Relaxed structures: Tb3ZrAs4

In Tb3ZrAs4, every As atom was replaced by P, Sb or Bi. Each began in the structure of Tb3ZrAs4, and the atoms and the lattice relaxed within its symmetry.

Tb3ZrP4 (Cmmm), spin-polarized, relaxed in HSE06:
{"group": "Cmmm", "cell": {"a": 7.905, "b": 11.128, "c": 3.93}, "sites": [["P", "4h", 0.2373, 0.5, 0.5], ["P", "4i", 0, 0.2571, 0], ["Tb", "2a", 0, 0, 0], ["Tb", "4f", 0.25, 0.25, 0.5], ["Zr", "2b", 0, 0.5, 0]]}
